Crystal record: In3Ga2AlAs6 (P3m1)

In3Ga2AlAs6 was built from In3Ga2AlSb6 (P3m1; itself made from InSb by substitution) by rearranging the Al and Ga atoms into a pattern of space group P3m1, then replacing Sb by As.

PBEsol: plane-wave DFT, gave the structure
HSE03: hybrid DFT, at the PBEsol geometry
SevenNet-0+D3(BJ): machine-learned potential, relaxed for itself

Computing times, on virtual CPUs of a shared Intel Xeon (Granite Rapids) server
Method | k-points | One run
PBEsol | 6×6×1 | 2.9 min on 2 CPUs
HSE03 | 4×4×1 | 4.7 min on 6 CPUs
SevenNet-0+D3(BJ) | n/a | under 1 s on 1 CPU
One run is the wall time to compute the 24-atom cell from scratch, at fixed geometry with those k-points, plus any analysis of its bands, orbitals and charges, which differs between methods.

The crystal is trigonal (P3m1). Its primitive cell in extended XYZ format, in Å:
24
Lattice="4.1558 0 0 -2.0779 3.5991 0 0 0 40.8099" pbc="T T T"
Al 2.078 1.2 6.858
Al 2.078 1.2 16.872
Ga 2.078 1.2 27.267
Ga 0 2.399 13.663
Ga 0 2.399 34.07
Ga 2.078 1.2 37.282
In 0 0 40.699
In 0 0 20.291
In 0 2.399 3.484
In 0 2.399 23.883
In 0 0 10.276
In 0 0 30.683
As 0 0 2.507
As 0 0 22.908
As 0 2.399 6.121
As 0 2.399 26.516
As 2.078 1.2 9.303
As 2.078 1.2 29.713
As 0 0 12.905
As 0 0 33.316
As 0 2.399 16.129
As 0 2.399 36.529
As 2.078 1.2 19.32
As 2.078 1.2 39.73

At 0 K, SevenNet-0+D3(BJ) finds no imaginary vibration at the zone centre.

Property | Method and value
Band gap (eV) | PBEsol gives 0.00, HSE03 gives 0.53
Formation energy (eV/atom) | PBEsol gives −0.245, SevenNet-0+D3(BJ) gives −0.241
Volume per atom (Å³) | PBEsol gives 25.43, SevenNet-0+D3(BJ) gives 25.59
Bulk modulus (GPa) | SevenNet-0+D3(BJ) gives 56

It has no band gap in PBEsol.